Relaxed structures: HfZrSiGe

Films of HfZrSiGe with (100) faces were cut to different thicknesses. Each has the bulk's composition, and bare surfaces. Indices refer to the conventional cell of the ordered crystal (Pmn21). The in-plane lattice was held at the bulk's, and all atoms relaxed.

The (100) surface of HfZrSiGe (Pmn21), 3.8 Å film, relaxed in PBEsol (GPAW):
8
Lattice="6.942 0 0 0 5.2893 0 0 0 14.9124" pbc="T T F"
Ge 5.447 2.104 6.278
Si 1.998 0.541 6.43
Hf 2.934 3.256 6.729
Zr 6.464 4.678 6.658
Hf 4.008 0.611 8.183
Zr 0.478 2.034 8.254
Si 4.944 3.185 8.483
Ge 1.495 4.749 8.635

The (100) surface of HfZrSiGe (Pmn21), 5.7 Å film, relaxed in PBEsol (GPAW):
12
Lattice="6.942 0 0 0 5.2893 0 0 0 16.8247" pbc="T T F"
Si 2.055 0.556 6.394
Ge 5.477 2.074 6.361
Zr 6.422 4.723 6.631
Hf 2.966 3.212 6.708
Hf 3.991 0.644 8.412
Zr 0.517 1.992 8.412
Si 4.948 3.406 8.412
Ge 1.438 4.563 8.412
Hf 2.966 3.212 10.116
Zr 6.422 4.723 10.193
Si 2.055 0.556 10.43
Ge 5.477 2.074 10.464

The (100) surface of HfZrSiGe (Pmn21), 7.6 Å film, relaxed in PBEsol (GPAW):
16
Lattice="6.942 0 0 0 5.2893 0 0 0 18.7371" pbc="T T F"
Si 2.011 0.526 6.433
Ge 5.426 2.087 6.382
Hf 2.924 3.222 6.724
Zr 6.395 4.713 6.655
Zr 0.506 1.979 8.339
Hf 3.951 0.662 8.365
Si 4.902 3.429 8.425
Ge 1.41 4.539 8.465
Si 2.04 0.785 10.312
Ge 5.532 1.894 10.272
Hf 2.991 3.306 10.372
Zr 6.436 4.624 10.398
Hf 4.018 0.578 12.013
Zr 0.547 2.068 12.082
Si 4.931 3.17 12.304
Ge 1.516 4.732 12.355
